Hexagonal Ba3Ca3Sr2Ta4O18 from first principles

Ba3Ca3Sr2Ta4O18 was modelled from Ba3SrTa2O9 (P63/m) by replacing 50% of the Ba by Ca in an ordered pattern.

The geometry is from r2SCAN (500 eV cutoff) under symmetry constraints. Single-point runs followed with the hybrid HSE06. Values from PBEsol follow a separate relaxation.

Computing times, on virtual CPUs of a shared AMD EPYC server
Method | k-points | One run
r2SCAN | 4×4×1 | 85 s on 1 CPU
PBEsol | 4×4×1 | 60 s on 1 CPU
r2SCAN+D3(BJ) | 4×4×1 | 38 s on 1 CPU
HSE06 | 2×2×1 | 55 s on 1 CPU
DD-PBE0+SOC | 2×2×1 | 3.7 min on 4 CPUs
One run is the wall time to compute the 30-atom cell from scratch, at fixed geometry with those k-points, plus any analysis of its bands, orbitals and charges, which differs between methods. One run of DD-PBE0+SOC leaves out the run for its permittivity.

{"space_group": "P-6 (No. 174)", "abc_angstrom": [5.875, 5.875, 15.751], "angles": [90, 90, 120], "sites": [["O", "3j", 0.4369, 0.0446, 0], ["O", "3k", 0.036, 0.5733, 0.5], ["O", "6l", 0.0594, 0.3625, 0.3519], ["O", "6l", 0.343, 0.2319, 0.1473], ["Sr", "2g", 0, 0, 0.2514], ["Ca", "1a", 0, 0, 0], ["Ba", "1b", 0, 0, 0.5], ["Ba", "2h", 0.3333, 0.6667, 0.1256], ["Ca", "2i", 0.6667, 0.3333, 0.3957], ["Ta", "2h", 0.3333, 0.6667, 0.4036], ["Ta", "2i", 0.6667, 0.3333, 0.0938]]}

Property | Method and value
Band gap (eV) | r2SCAN gives 4.34, HSE06 gives 5.41, PBEsol gives 3.88
Formation energy (eV/atom) | r2SCAN gives −3.249, PBEsol gives −3.058
Volume per atom (Å³) | r2SCAN gives 15.69, PBEsol gives 15.44
Harmonic-mean electron mass (m_e) | r2SCAN gives 2.267, PBEsol gives 1.806
Harmonic-mean hole mass (m_e) | PBEsol gives 2.38

In r2SCAN the valence edge is mainly O p; the conduction edge is mainly Ta d and O p.

At 0 K, r2SCAN finds it unstable, with imaginary vibration at the zone centre (down to 58i cm⁻¹).